Relaxed structures: HfPt3Se8

Sheets with different numbers of (100) layers were taken from layered HfPt3Se8, stacked as in the bulk. Indices refer to the conventional cell of the ordered crystal (C2/m). On the hexagonal axes of the simpler crystal in which Hf and Pt aren't told apart, (100) is of the type {0001}. Each sheet stands free in vacuum, and its atoms and in-plane lattice relaxed.

HfPt3Se8 (C2/m), relaxed in HSE06+D3 (VASP):
{"group": "C2/m", "cell": {"a": 13.554, "b": 3.695, "c": 12.521, "beta": 117.34}, "sites": [["Hf", "2d", 0, 0.5, 0.5], ["Pt", "2b", 0, 0.5, 0], ["Pt", "4i", 0.001, 0, 0.7474], ["Se", "4i", 0.1079, 0, 0.9686], ["Se", "4i", 0.1083, 0.5, 0.2241], ["Se", "4i", 0.1231, 0.5, 0.7383], ["Se", "4i", 0.1292, 0, 0.4791]]}

HfPt3Se8 (C2/m), relaxed in rVV10 (our DFT code):
{"group": "C2/m", "cell": {"a": 13.269, "b": 3.786, "c": 12.888, "beta": 119.09}, "sites": [["Hf", "2d", 0, 0.5, 0.5], ["Pt", "2b", 0, 0.5, 0], ["Pt", "4i", 0.0019, 0, 0.7473], ["Se", "4i", 0.1156, 0.5, 0.2281], ["Se", "4i", 0.1158, 0, 0.9725], ["Se", "4i", 0.1319, 0.5, 0.7403], ["Se", "4i", 0.1352, 0, 0.4844]]}

HfPt3Se8 (C2/m), relaxed in r2SCAN+D3(BJ) (our DFT code):
{"group": "C2/m", "cell": {"a": 13.373, "b": 3.708, "c": 12.58, "beta": 117.57}, "sites": [["Hf", "2d", 0, 0.5, 0.5], ["Pt", "2b", 0, 0.5, 0], ["Pt", "4i", 0.0018, 0, 0.7479], ["Se", "4i", 0.1107, 0.5, 0.2248], ["Se", "4i", 0.1111, 0, 0.9699], ["Se", "4i", 0.1267, 0.5, 0.7385], ["Se", "4i", 0.1309, 0, 0.4793]]}

A sheet of HfPt3Se8 (C2/m), 1 layer, relaxed in HSE06+D3 (VASP):
12
Lattice="3.6951 0 0 0 12.4732 0 0 0 16.1336" pbc="T T F"
Se 0 7.305 6.493
Se 1.848 4.022 6.581
Se 0 1.056 6.761
Se 1.848 10.347 6.758
Pt 1.848 0 8.067
Pt 0 3.158 8.057
Hf 1.848 6.237 8.067
Pt 0 9.316 8.077
Se 1.848 2.126 9.376
Se 0 11.417 9.372
Se 0 5.168 9.64
Se 1.848 8.451 9.552

A sheet of HfPt3Se8 (C2/m), 1 layer, relaxed in rVV10 (our DFT code):
12
Lattice="3.7748 0 0 0 12.7344 0 0 0 16.1336" pbc="T T F"
Se 1.887 4.129 6.537
Se 0 7.441 6.463
Se 0 1.079 6.716
Se 1.887 10.559 6.72
Pt 1.887 0 8.067
Pt 0 3.234 8.052
Hf 1.887 6.367 8.067
Pt 0 9.5 8.081
Se 1.887 2.176 9.414
Se 0 11.656 9.418
Se 1.887 8.605 9.596
Se 0 5.293 9.671

A sheet of HfPt3Se8 (C2/m), 1 layer, relaxed in r2SCAN+D3(BJ) (our DFT code):
12
Lattice="3.7083 0 0 0 12.5176 0 0 0 16.1336" pbc="T T F"
Se 0 7.33 6.49
Se 1.854 4.043 6.569
Se 0 1.057 6.745
Se 1.854 10.384 6.748
Pt 1.854 0 8.067
Pt 0 3.168 8.053
Hf 1.854 6.259 8.067
Pt 0 9.349 8.08
Se 1.854 2.133 9.386
Se 0 11.461 9.388
Se 0 5.187 9.644
Se 1.854 8.475 9.565

A sheet of HfPt3Se8 (C2/m), 2 layers, relaxed in HSE06+D3 (VASP):
24
Lattice="3.6969 0 0 0 12.4831 0 0 0 21.9319" pbc="T T F"
Se 0 7.301 6.303
Se 1.848 3.956 6.655
Se 0 0.923 6.822
Se 1.848 10.259 6.786
Hf 1.848 6.348 7.924
Pt 0 3.055 8.085
Pt 0 9.195 8.076
Pt 1.848 12.363 8.131
Se 1.848 2.028 9.413
Se 0 5.176 9.442
Se 0 11.275 9.41
Se 1.848 8.356 9.589
Se 0 1.006 12.343
Se 1.848 4.186 12.49
Se 0 7.334 12.519
Se 1.848 10.57 12.521
Pt 1.848 6.307 13.847
Pt 0 9.482 13.801
Pt 1.848 0.167 13.856
Hf 0 3.014 14.008
Se 1.848 8.439 15.11
Se 0 11.586 15.146
Se 0 5.406 15.277
Se 1.848 2.061 15.629

A sheet of HfPt3Se8 (C2/m), 2 layers, relaxed in rVV10 (our DFT code):
24
Lattice="3.7851 0 0 0 12.772 0 0 0 21.9319" pbc="T T F"
Se 0 7.482 6.304
Se 1.893 4.111 6.708
Se 1.893 10.517 6.822
Se 0 0.968 6.86
Hf 1.893 6.567 7.964
Pt 0 9.41 8.148
Pt 0 3.165 8.162
Pt 1.893 12.673 8.213
Se 1.893 2.108 9.53
Se 0 5.357 9.51
Se 0 11.552 9.528
Se 1.893 8.548 9.716
Se 0 1.03 12.216
Se 1.893 4.222 12.422
Se 0 7.471 12.402
Se 1.893 10.799 12.404
Pt 0 9.677 13.719
Pt 1.893 0.169 13.784
Pt 1.893 6.413 13.77
Hf 0 3.012 13.967
Se 1.893 8.61 15.072
Se 0 11.833 15.11
Se 0 5.467 15.224
Se 1.893 2.097 15.628

A sheet of HfPt3Se8 (C2/m), 2 layers, relaxed in r2SCAN+D3(BJ) (our DFT code):
24
Lattice="3.7118 0 0 0 12.5312 0 0 0 21.9319" pbc="T T F"
Se 0 7.327 6.316
Se 1.856 3.982 6.662
Se 0 0.929 6.827
Se 1.856 10.306 6.794
Hf 1.856 6.376 7.941
Pt 0 3.07 8.102
Pt 0 9.233 8.095
Pt 1.856 12.416 8.152
Se 1.856 2.043 9.445
Se 0 11.325 9.444
Se 0 5.201 9.465
Se 1.856 8.387 9.619
Se 0 1.011 12.313
Se 1.856 4.197 12.467
Se 0 7.355 12.487
Se 1.856 10.604 12.488
Pt 1.856 0.165 13.837
Pt 1.856 6.328 13.83
Pt 0 9.513 13.78
Hf 0 3.022 13.991
Se 1.856 8.47 15.105
Se 0 11.623 15.138
Se 0 5.416 15.27
Se 1.856 2.071 15.616
